Relaxed structures: Ga8P3As2Sb3

In Ga8P3As2Sb3, one Sb atom in 6 (site 3 of 3) was replaced by Se or Sn. All runs used one cell of 32 atoms, in which the atoms and the lattice relaxed.

Se substituting for Sb (site 3 of 3) in Ga8P3As2Sb3 (Pm), 1 in 6, relaxed in PBE (VASP):
32
Lattice="4.7367 0 6.7364 -2.3771 8.2573 6.7526 -2.3771 -8.2573 6.7526" pbc="T T T"
As 1.158 -2.035 4.227
As 1.216 2.014 4.225
Ga 1.318 -2.04 6.71
Ga 4.617 -0.013 6.661
Ga 1.319 2.06 6.711
Sb 0.015 -4.129 7.57
P 3.544 -2.036 7.598
Sb -0.013 0.009 7.592
P 3.563 2.015 7.555
Sb -0.01 4.129 7.588
Ga 3.571 1.923 10.028
Ga 3.531 -1.903 10.051
Ga -0.098 -4.129 10.189
Ga 0.075 0.019 10.213
Ga -0.131 4.129 10.185
Se 2.358 -4.129 10.967
As -1.161 -2.014 10.977
P 2.36 0.013 10.965
As -1.219 2.035 10.98
Sb 2.369 4.129 10.97
Ga 2.239 0.013 13.413
Ga -1.058 -2.06 13.464
Ga -1.06 2.04 13.463
Ga 2.201 -4.129 13.591
Ga 2.199 4.129 13.616
P 1.186 -2.015 14.308
Sb -2.39 -0.009 14.344
P 1.167 2.036 14.351
Ga 1.194 -1.923 16.781
Ga 1.154 1.903 16.804
Ga -2.302 -0.019 16.966
P -0.017 -0.013 17.717

Sn substituting for Sb (site 3 of 3) in Ga8P3As2Sb3 (Pm), 1 in 6, relaxed in PBE (VASP):
32
Lattice="4.738 0 6.6749 -2.4165 8.2522 6.7187 -2.4165 -8.2522 6.7187" pbc="T T T"
As 1.173 -1.998 4.166
As 1.154 2.001 4.182
Ga 1.324 -2.054 6.645
Ga 4.635 0.005 6.583
Ga 1.302 2.045 6.667
Sb -0.031 -4.126 7.539
P 3.561 -2.003 7.507
Sb -0.038 -0.014 7.542
P 3.544 2.01 7.534
Sb -0.034 4.126 7.537
Ga 3.519 -1.934 9.971
Ga 3.51 1.901 9.99
Ga -0.181 4.126 10.137
Ga -0.19 -4.126 10.193
Ga 0.065 -0.003 10.161
Sn 2.374 -4.126 10.846
As -1.263 -2.001 10.901
P 2.346 -0.011 10.873
As -1.244 1.998 10.885
Sb 2.332 4.126 10.876
Ga 2.218 -0.005 13.302
Ga -1.114 -2.045 13.386
Ga -1.093 2.054 13.364
Ga 2.109 -4.126 13.496
Ga 2.17 4.126 13.517
P 1.144 2.003 14.225
P 1.127 -2.01 14.253
Sb -2.454 0.014 14.26
Ga 1.093 -1.901 16.708
Ga 1.102 1.934 16.69
Ga -2.352 0.003 16.88
P -0.071 0.011 17.592
